Relaxed structures from a DFT study of Bi on P's site in InP (F-43m); neutral

They can include metastable forms, forms that only their symmetry keeps from distorting, and reference structures, such as a clean host or a free molecule. Many lattices were held, and may come from another functional.

A supercell with the defect (1 Bi, 32 In and 31 P atoms), relaxed in r2SCAN:
64
Lattice="0 11.8937 0 -11.8937 0 0 0 0 11.8937" pbc="T T T"
In -5.943 -0.001 0.002
In -2.98 2.972 0.001
In -0.001 5.95 0.001
In -8.922 8.914 0.002
Bi -10.406 1.487 1.486
P -4.459 1.488 1.486
P -7.39 4.503 1.49
P -1.528 4.503 1.481
P -10.406 7.434 1.486
P -4.459 7.434 1.486
P -7.39 10.365 1.481
P -1.528 10.365 1.49
In -2.979 -0.001 2.974
In -5.942 2.972 2.974
In -8.921 5.951 2.974
In -2.996 5.967 2.982
In -5.926 8.897 2.982
In 0 8.914 2.974
In -0.128 3.099 3.103
In -8.794 11.764 3.102
P -7.39 1.492 4.501
P -1.529 1.483 4.502
P -10.401 4.503 4.502
P -4.461 4.464 4.462
P -7.43 7.432 4.462
P -1.488 7.436 4.462
P -10.411 10.365 4.501
P -4.457 10.405 4.462
In -5.947 5.946 5.948
In -2.975 8.919 5.948
In -0.001 -0.001 5.953
In -8.921 2.972 5.953
In -2.996 2.98 5.97
In -0.008 5.967 5.969
In -8.914 8.898 5.97
In -5.926 11.886 5.969
P -10.406 1.488 7.432
P -4.46 1.488 7.433
P -7.43 4.464 7.431
P -1.488 4.464 7.434
P -10.406 7.435 7.432
P -4.459 7.435 7.433
P -7.43 10.406 7.434
P -1.488 10.405 7.431
In -8.922 -0.001 8.916
In -5.927 2.98 8.9
In 0 2.972 8.916
In -2.975 5.946 8.921
In -8.914 5.968 8.9
In -5.948 8.919 8.921
In -0.009 8.898 8.9
In -2.996 11.886 8.9
P -7.39 1.483 10.364
P -1.528 1.492 10.363
P -10.41 4.503 10.363
P -4.457 4.464 10.403
P -7.43 7.437 10.403
P -1.489 7.432 10.403
P -10.401 10.365 10.364
P -4.461 10.405 10.403
In -8.794 3.1 11.767
In -0.128 11.765 11.767
In -5.926 5.968 11.887
In -2.996 8.897 11.887

A supercell with the defect (1 Bi, 108 In and 107 P atoms), relaxed in r2SCAN:
216
Lattice="0 17.8406 0 -17.8406 0 0 0 0 17.8406" pbc="T T T"
In -11.887 0.002 0.003
In -2.981 2.971 0.003
In -17.838 5.954 0.003
In -14.87 14.86 0.002
Bi -16.355 1.486 1.488
P -10.4 1.487 1.487
P -4.467 1.487 1.487
P -13.331 4.51 1.489
P -7.434 4.462 1.487
P -1.537 4.51 1.485
P -16.354 7.44 1.487
P -10.384 7.456 1.494
P -4.483 7.457 1.479
P -13.378 10.407 1.487
P -7.433 10.407 1.486
P -1.489 10.407 1.487
P -16.354 13.374 1.487
P -10.384 13.357 1.479
P -4.483 13.358 1.494
P -13.33 16.303 1.485
P -1.536 16.304 1.489
P -7.434 16.352 1.487
In -2.981 0.002 2.971
In -11.887 2.971 2.971
In -5.949 2.977 2.977
In -8.916 5.949 2.977
In -14.87 5.954 2.971
In -3.011 5.985 2.977
In -11.891 8.924 2.977
In -5.957 8.93 2.979
In -0.004 8.923 2.977
In -14.863 11.892 2.977
In -8.91 11.884 2.979
In -2.976 11.89 2.977
In -11.855 14.829 2.977
In -17.838 14.86 2.971
In -5.951 14.865 2.977
In -8.918 17.837 2.977
In -0.133 3.106 3.107
In -14.734 17.707 3.107
P -13.33 1.488 4.51
P -7.434 1.487 4.462
P -1.537 1.484 4.51
P -16.352 4.511 4.511
P -10.404 4.461 4.461
P -4.466 4.466 4.466
P -13.379 7.437 4.461
P -7.434 7.437 4.464
P -1.492 7.44 4.466
P -16.354 10.407 4.462
P -10.404 10.406 4.464
P -4.463 10.408 4.464
P -13.375 13.374 4.466
P -7.433 13.377 4.464
P -1.488 13.378 4.461
P -16.356 16.304 4.51
P -10.4 16.348 4.466
P -4.463 16.353 4.461
In -8.917 2.977 5.949
In -11.894 5.947 5.947
In -14.864 8.924 5.949
In -0.004 11.89 5.949
In -2.973 14.868 5.946
In -5.951 17.837 5.949
In -17.838 0.002 5.955
In -14.87 2.971 5.954
In -3.011 2.977 5.985
In -5.951 5.951 5.952
In -0.004 5.985 5.985
In -8.921 8.92 5.951
In -2.978 8.924 5.952
In -11.889 11.889 5.952
In -5.947 11.894 5.951
In -14.864 14.829 5.985
In -8.916 14.862 5.952
In -11.856 17.837 5.985
P -16.354 1.487 7.44
P -13.379 4.461 7.436
P -7.434 4.464 7.436
P -1.492 4.466 7.44
P -10.407 7.433 7.433
P -4.462 7.436 7.436
P -13.376 10.406 7.436
P -7.433 10.407 7.435
P -1.491 10.408 7.437
P -10.405 13.378 7.436
P -4.46 13.381 7.433
P -13.374 16.348 7.44
P -7.433 16.35 7.437
P -1.488 16.353 7.436
P -10.384 1.494 7.457
P -4.483 1.48 7.457
P -16.347 7.457 7.457
P -16.361 13.357 7.457
In -11.892 2.977 8.924
In -5.957 2.979 8.93
In -0.004 2.977 8.922
In -14.864 5.949 8.924
In -8.921 5.951 8.92
In -2.978 5.952 8.924
In -11.89 8.92 8.92
In -5.948 8.921 8.922
In -0.005 8.93 8.93
In -14.862 11.884 8.93
In -8.919 11.892 8.922
In -2.978 11.894 8.92
In -11.889 14.862 8.925
In -5.947 14.863 8.92
In -0.003 14.865 8.924
In -14.863 17.837 8.922
In -8.91 17.835 8.93
In -2.976 17.837 8.924
P -13.379 1.487 10.407
P -7.434 1.487 10.407
P -1.489 1.487 10.407
P -16.354 4.462 10.407
P -10.404 4.464 10.406
P -4.463 4.464 10.408
P -13.376 7.436 10.406
P -7.434 7.435 10.407
P -1.491 7.437 10.408
P -16.354 10.407 10.407
P -10.405 10.407 10.407
P -4.462 10.407 10.407
P -13.376 13.377 10.408
P -7.434 13.379 10.407
P -1.491 13.378 10.406
P -10.404 16.35 10.408
P -4.463 16.35 10.406
P -16.354 16.352 10.407
In -14.863 2.977 11.892
In -8.911 2.979 11.884
In -2.976 2.977 11.89
In -0.003 5.949 11.89
In -11.889 5.952 11.89
In -5.947 5.951 11.894
In -14.862 8.93 11.884
In -8.919 8.921 11.892
In -2.977 8.92 11.894
In -11.89 11.894 11.894
In -5.948 11.892 11.892
In -0.006 11.884 11.884
In -14.864 14.865 11.89
In -8.921 14.863 11.894
In -2.978 14.862 11.89
In -11.891 17.837 11.89
In -5.957 17.835 11.884
In -0.004 17.837 11.892
P -16.354 1.487 13.374
P -10.384 1.48 13.358
P -4.483 1.494 13.357
P -13.375 4.466 13.374
P -7.433 4.464 13.378
P -1.488 4.461 13.377
P -10.405 7.436 13.378
P -4.46 7.433 13.381
P -16.361 7.456 13.358
P -13.376 10.408 13.377
P -7.434 10.407 13.379
P -1.491 10.406 13.377
P -16.347 13.357 13.357
P -10.407 13.381 13.381
P -4.462 13.378 13.378
P -7.434 16.35 13.377
P -1.492 16.348 13.374
P -13.379 16.353 13.377
In -11.856 2.977 14.83
In -14.864 5.984 14.83
In -0.003 14.829 14.829
In -3.012 17.837 14.829
In -14.87 0.002 14.86
In -17.838 2.971 14.86
In -5.951 2.977 14.865
In -2.973 5.947 14.867
In -8.916 5.952 14.862
In -11.889 8.924 14.862
In -5.947 8.92 14.863
In -0.003 8.924 14.865
In -14.864 11.89 14.865
In -8.921 11.894 14.863
In -2.978 11.89 14.862
In -11.894 14.867 14.867
In -5.951 14.862 14.862
In -8.916 17.837 14.865
P -13.331 1.485 16.304
P -1.537 1.489 16.303
P -16.356 4.51 16.304
P -10.401 4.466 16.348
P -13.375 7.44 16.348
P -7.433 7.437 16.35
P -10.404 10.408 16.35
P -4.463 10.406 16.349
P -7.434 13.378 16.349
P -1.493 13.374 16.348
P -16.352 16.303 16.303
P -4.466 16.348 16.348
P -7.434 1.487 16.352
P -4.463 4.461 16.353
P -1.488 7.437 16.353
P -16.354 10.407 16.352
P -13.379 13.378 16.353
P -10.404 16.353 16.353
In -14.735 3.106 17.708
In -0.133 17.708 17.707
In -8.918 2.977 17.837
In -5.951 5.949 17.837
In -11.856 5.984 17.837
In -14.863 8.922 17.837
In -8.911 8.93 17.835
In -2.976 8.924 17.837
In -11.891 11.89 17.837
In -5.957 11.884 17.835
In -0.004 11.892 17.837
In -3.011 14.83 17.838
In -8.916 14.865 17.837
In -5.949 17.837 17.837

A supercell with the defect (1 Bi, 32 In and 31 P atoms), relaxed in HSE06 with r2SCAN's correction to the forces for the k-mesh:
64
Lattice="0 11.8446 0 -11.8446 0 0 0 0 11.8446" pbc="T T T"
In -5.918 0 0.001
In -2.967 2.959 0.001
In 0 5.926 0.001
In -8.885 8.877 0.002
Bi -10.364 1.48 1.481
P -4.441 1.481 1.48
P -7.361 4.483 1.484
P -1.52 4.483 1.475
P -10.363 7.403 1.48
P -4.441 7.404 1.479
P -7.361 10.324 1.475
P -1.521 10.323 1.484
In -2.967 -0.001 2.961
In -5.918 2.96 2.961
In -8.884 5.926 2.961
In -2.982 5.942 2.968
In -5.902 8.862 2.968
In 0 8.877 2.961
In -0.127 3.085 3.088
In -8.759 11.717 3.088
P -4.443 4.446 4.443
P -7.399 7.402 4.443
P -1.482 7.405 4.443
P -4.439 10.362 4.444
P -7.361 1.486 4.481
P -1.522 1.477 4.483
P -10.358 4.483 4.481
P -10.368 10.323 4.482
In 0 -0.001 5.928
In -8.885 2.959 5.928
In -2.983 2.968 5.944
In -5.923 5.922 5.923
In -0.006 5.942 5.943
In -8.877 8.862 5.944
In -2.962 8.882 5.923
In -5.902 11.838 5.944
P -10.363 1.481 7.402
P -4.441 1.482 7.403
P -7.399 4.445 7.4
P -1.482 4.446 7.404
P -10.363 7.403 7.402
P -4.441 7.404 7.402
P -7.399 10.363 7.404
P -1.482 10.362 7.4
In -8.885 0 8.88
In -5.903 2.967 8.865
In 0 2.96 8.879
In -8.877 5.942 8.864
In -2.962 5.922 8.884
In -5.923 8.883 8.884
In -0.007 8.862 8.863
In -2.982 11.838 8.863
P -7.362 1.477 10.323
P -1.52 1.485 10.322
P -10.368 4.483 10.322
P -10.359 10.324 10.322
P -4.439 4.445 10.36
P -7.399 7.406 10.36
P -1.482 7.402 10.36
P -4.443 10.363 10.36
In -8.761 3.085 11.722
In -0.126 11.718 11.721
In -5.903 5.942 11.838
In -2.983 8.862 11.838

A supercell with the defect (1 Bi, 32 In and 31 P atoms), relaxed in PBEsol with r2SCAN's correction to the forces for the k-mesh:
64
Lattice="0 11.8636 0 -11.8636 0 0 0 0 11.8636" pbc="T T T"
In -5.929 -0.001 0.002
In -2.974 2.963 0.002
In 0 5.934 0.001
In -8.9 8.89 0.003
Bi -10.381 1.482 1.484
P -4.449 1.483 1.482
P -7.372 4.491 1.487
P -1.525 4.491 1.476
P -10.38 7.413 1.482
P -4.448 7.415 1.481
P -7.371 10.338 1.477
P -1.524 10.339 1.487
In -2.971 0 2.966
In -5.928 2.964 2.967
In -8.898 5.934 2.966
In -2.987 5.952 2.973
In -5.909 8.875 2.974
In 0 8.891 2.965
In -0.13 3.093 3.096
In -8.77 11.733 3.095
P -4.45 4.453 4.449
P -7.411 7.414 4.45
P -1.484 7.418 4.45
P -4.445 10.38 4.45
P -7.372 1.489 4.49
P -1.525 1.479 4.491
P -10.374 4.491 4.491
P -10.385 10.339 4.49
In 0 0 5.937
In -8.9 2.963 5.94
In -5.932 5.932 5.932
In -2.966 8.897 5.932
In -2.989 2.974 5.955
In -0.007 5.953 5.953
In -8.89 8.876 5.954
In -5.911 11.856 5.954
P -10.38 1.483 7.415
P -4.449 1.486 7.414
P -7.411 4.453 7.411
P -1.483 4.453 7.416
P -10.378 7.415 7.414
P -4.447 7.417 7.413
P -7.411 10.38 7.416
P -1.484 10.38 7.411
In -8.899 -0.001 8.896
In -5.913 2.973 8.879
In -0.001 2.964 8.895
In -2.966 5.932 8.898
In -8.89 5.952 8.878
In -5.932 8.898 8.898
In -0.008 8.875 8.876
In -2.989 11.856 8.876
P -7.373 1.479 10.339
P -1.525 1.489 10.337
P -10.384 4.491 10.338
P -10.375 10.338 10.338
P -4.445 4.453 10.377
P -7.411 7.419 10.377
P -1.484 7.414 10.377
P -4.45 10.38 10.377
In -8.773 3.091 11.739
In -0.13 11.734 11.736
In -5.912 5.952 11.856
In -2.988 8.875 11.856
